Relaxed structures: HfNb2CN2

In HfNb2CN2, every Nb atom was replaced by Ti or Zr. Each began in the structure of HfNb2CN2, and the atoms and the lattice relaxed within its symmetry.

HfNb2CN2 (P-3m1), relaxed in PW91 (Quantum ESPRESSO):
{"group": "P-3m1", "cell": {"a": 3.184, "c": 7.744}, "sites": [["C", "1b", 0, 0, 0.5], ["Hf", "1a", 0, 0, 0], ["N", "2d", "1/3", "2/3", 0.1634], ["Nb", "2d", "1/3", "2/3", 0.6566]]}

HfNb2CN2 (P-3m1), relaxed in r2SCAN (our DFT code):
{"group": "P-3m1", "cell": {"a": 3.179, "c": 7.728}, "sites": [["C", "1b", 0, 0, 0.5], ["Hf", "1a", 0, 0, 0], ["N", "2d", "1/3", "2/3", 0.1622], ["Nb", "2d", "1/3", "2/3", 0.6551]]}

HfNb2CN2 (P-3m1), relaxed in PBE (CP2K):
{"group": "P-3m1", "cell": {"a": 3.187, "c": 7.754}, "sites": [["C", "1b", 0, 0, 0.5], ["Hf", "1a", 0, 0, 0], ["N", "2d", "1/3", "2/3", 0.1604], ["Nb", "2d", "1/3", "2/3", 0.657]]}

HfTi2CN2 (P-3m1), relaxed in PW91 (Quantum ESPRESSO):
{"group": "P-3m1", "cell": {"a": 3.123, "c": 7.534}, "sites": [["C", "1b", 0, 0, 0.5], ["Hf", "1a", 0, 0, 0], ["N", "2d", "1/3", "2/3", 0.169], ["Ti", "2d", "1/3", "2/3", 0.655]]}

HfTi2CN2 (P-3m1), relaxed in PBE (CP2K):
{"group": "P-3m1", "cell": {"a": 3.125, "c": 7.519}, "sites": [["C", "1b", 0, 0, 0.5], ["Hf", "1a", 0, 0, 0], ["N", "2d", "1/3", "2/3", 0.1664], ["Ti", "2d", "1/3", "2/3", 0.6545]]}

HfZr2CN2 (P-3m1), relaxed in PW91 (Quantum ESPRESSO):
{"group": "P-3m1", "cell": {"a": 3.269, "c": 8.0}, "sites": [["C", "1b", 0, 0, 0.5], ["Hf", "1a", 0, 0, 0], ["N", "2d", "1/3", "2/3", 0.1549], ["Zr", "2d", "1/3", "2/3", 0.6636]]}

HfZr2CN2 (P-3m1), relaxed in PBE (CP2K):
{"group": "P-3m1", "cell": {"a": 3.273, "c": 8.018}, "sites": [["C", "1b", 0, 0, 0.5], ["Hf", "1a", 0, 0, 0], ["N", "2d", "1/3", "2/3", 0.1521], ["Zr", "2d", "1/3", "2/3", 0.6635]]}

HfZr2CN2 (P-3m1), held on the lattice of HfNb2CN2, relaxed in PBEsol (our DFT code):
{"group": "P-3m1", "cell": {"a": 3.152, "c": 7.681}, "sites": [["C", "1b", 0, 0, 0.5], ["Hf", "1a", 0, 0, 0], ["N", "2d", "1/3", "2/3", 0.1577], ["Zr", "2d", "1/3", "2/3", 0.6664]]}

HfZr2CN2 (P-3m1), held on the lattice of HfNb2CN2, relaxed in PW91 (Quantum ESPRESSO):
{"group": "P-3m1", "cell": {"a": 3.184, "c": 7.744}, "sites": [["C", "1b", 0, 0, 0.5], ["Hf", "1a", 0, 0, 0], ["N", "2d", "1/3", "2/3", 0.157], ["Zr", "2d", "1/3", "2/3", 0.6654]]}

HfZr2CN2 (P-3m1), held on the lattice of HfNb2CN2, relaxed in r2SCAN (our DFT code):
{"group": "P-3m1", "cell": {"a": 3.18, "c": 7.728}, "sites": [["C", "1b", 0, 0, 0.5], ["Hf", "1a", 0, 0, 0], ["N", "2d", "1/3", "2/3", 0.156], ["Zr", "2d", "1/3", "2/3", 0.6653]]}

HfZr2CN2 (P-3m1), held on the lattice of HfNb2CN2, relaxed in PBE (CP2K):
{"group": "P-3m1", "cell": {"a": 3.187, "c": 7.754}, "sites": [["C", "1b", 0, 0, 0.5], ["Hf", "1a", 0, 0, 0], ["N", "2d", "1/3", "2/3", 0.1541], ["Zr", "2d", "1/3", "2/3", 0.6655]]}
